Relaxed structures: TaIr

The amount of Nb in TaIr was varied, by putting it in place of one Ta atom in cells of 32, 16 and 8 atoms. In each cell the atoms and the lattice relaxed.

TaIr (P4/mmm), relaxed in LDA (Quantum ESPRESSO):
{"group": "P4/mmm", "cell": {"a": 2.83, "c": 3.822}, "sites": [["Ir", "1d", 0.5, 0.5, 0.5], ["Ta", "1a", 0, 0, 0]]}

TaIr (P4/mmm), relaxed in revTPSS (VASP):
{"group": "P4/mmm", "cell": {"a": 2.854, "c": 3.845}, "sites": [["Ir", "1d", 0.5, 0.5, 0.5], ["Ta", "1a", 0, 0, 0]]}

TaIr (P4/mmm), relaxed in HSE06 (our DFT code):
{"group": "P4/mmm", "cell": {"a": 2.861, "c": 3.842}, "sites": [["Ir", "1d", 0.5, 0.5, 0.5], ["Ta", "1a", 0, 0, 0]]}

Nb substituting for Ta in TaIr (P4/mmm), 6.25% Nb, relaxed in r2SCAN (our DFT code):
{"group": "I4/mmm", "cell": {"a": 8.115, "c": 15.386}, "sites": [["Ir", "16n", 0, 0.2497, 0.376], ["Ir", "16n", 0, 0.2506, 0.1262], ["Nb", "2a", 0, 0, 0], ["Ta", "2b", 0, 0, 0.5], ["Ta", "4c", 0, 0.5, 0], ["Ta", "4d", 0, 0.5, 0.25], ["Ta", "4e", 0, 0, 0.2505], ["Ta", "8f", 0.25, 0.25, 0.25], ["Ta", "8h", 0.2463, 0.2463, 0]]}

Nb substituting for Ta in TaIr (P4/mmm), 6.25% Nb, relaxed in PBEsol (our DFT code):
{"group": "I4/mmm", "cell": {"a": 8.063, "c": 15.362}, "sites": [["Ir", "16n", 0, 0.2498, 0.3757], ["Ir", "16n", 0, 0.2504, 0.1258], ["Nb", "2a", 0, 0, 0], ["Ta", "2b", 0, 0, 0.5], ["Ta", "4c", 0, 0.5, 0], ["Ta", "4d", 0, 0.5, 0.25], ["Ta", "4e", 0, 0, 0.2503], ["Ta", "8f", 0.25, 0.25, 0.25], ["Ta", "8h", 0.2472, 0.2472, 0]]}

Nb substituting for Ta in TaIr (P4/mmm), 6.25% Nb, relaxed in HSE06 (our DFT code):
{"group": "I4/mmm", "cell": {"a": 8.1, "c": 15.342}, "sites": [["Ir", "16n", 0, 0.2495, 0.3768], ["Ir", "16n", 0, 0.2507, 0.1268], ["Nb", "2a", 0, 0, 0], ["Ta", "2b", 0, 0, 0.5], ["Ta", "4c", 0, 0.5, 0], ["Ta", "4d", 0, 0.5, 0.25], ["Ta", "4e", 0, 0, 0.2508], ["Ta", "8f", 0.25, 0.25, 0.25], ["Ta", "8h", 0.2439, 0.2439, 0]]}

Nb substituting for Ta in TaIr (P4/mmm), 12.5% Nb, relaxed in r2SCAN (our DFT code):
{"group": "I4/mmm", "cell": {"a": 8.141, "c": 7.652}, "sites": [["Ir", "16n", 0, 0.2504, 0.2599], ["Nb", "2a", 0, 0, 0], ["Ta", "2b", 0, 0, 0.5], ["Ta", "4c", 0, 0.5, 0], ["Ta", "8h", 0.2374, 0.2374, 0]]}

Nb substituting for Ta in TaIr (P4/mmm), 12.5% Nb, relaxed in PBEsol (our DFT code):
{"group": "I4/mmm", "cell": {"a": 8.085, "c": 7.646}, "sites": [["Ir", "16n", 0, 0.2504, 0.2572], ["Nb", "2a", 0, 0, 0], ["Ta", "2b", 0, 0, 0.5], ["Ta", "4c", 0, 0.5, 0], ["Ta", "8h", 0.2404, 0.2404, 0]]}

Nb substituting for Ta in TaIr (P4/mmm), 12.5% Nb, relaxed in HSE06 (our DFT code):
{"group": "I4/mmm", "cell": {"a": 8.135, "c": 7.614}, "sites": [["Ir", "16n", 0, 0.2502, 0.2621], ["Nb", "2a", 0, 0, 0], ["Ta", "2b", 0, 0, 0.5], ["Ta", "4c", 0, 0.5, 0], ["Ta", "8h", 0.2342, 0.2342, 0]]}

Nb substituting for Ta in TaIr (P4/mmm), 25% Nb, relaxed in r2SCAN (our DFT code):
{"group": "I4/mmm", "cell": {"a": 5.74, "c": 7.691}, "sites": [["Ir", "8f", 0.25, 0.25, 0.25], ["Nb", "2a", 0, 0, 0], ["Ta", "2b", 0, 0, 0.5], ["Ta", "4c", 0, 0.5, 0]]}

Nb substituting for Ta in TaIr (P4/mmm), 25% Nb, relaxed in PBEsol (our DFT code):
{"group": "I4/mmm", "cell": {"a": 5.7, "c": 7.683}, "sites": [["Ir", "8f", 0.25, 0.25, 0.25], ["Nb", "2a", 0, 0, 0], ["Ta", "2b", 0, 0, 0.5], ["Ta", "4c", 0, 0.5, 0]]}

Nb substituting for Ta in TaIr (P4/mmm), 25% Nb, relaxed in LDA (Quantum ESPRESSO):
{"group": "I4/mmm", "cell": {"a": 5.657, "c": 7.647}, "sites": [["Ir", "8f", 0.25, 0.25, 0.25], ["Nb", "2a", 0, 0, 0], ["Ta", "2b", 0, 0, 0.5], ["Ta", "4c", 0, 0.5, 0]]}

Nb substituting for Ta in TaIr (P4/mmm), 25% Nb, relaxed in revTPSS (VASP):
{"group": "I4/mmm", "cell": {"a": 5.707, "c": 7.69}, "sites": [["Ir", "8f", 0.25, 0.25, 0.25], ["Nb", "2a", 0, 0, 0], ["Ta", "2b", 0, 0, 0.5], ["Ta", "4c", 0, 0.5, 0]]}

Nb substituting for Ta in TaIr (P4/mmm), 25% Nb, relaxed in HSE06 (our DFT code):
{"group": "I4/mmm", "cell": {"a": 5.727, "c": 7.666}, "sites": [["Ir", "8f", 0.25, 0.25, 0.25], ["Nb", "2a", 0, 0, 0], ["Ta", "2b", 0, 0, 0.5], ["Ta", "4c", 0, 0.5, 0]]}
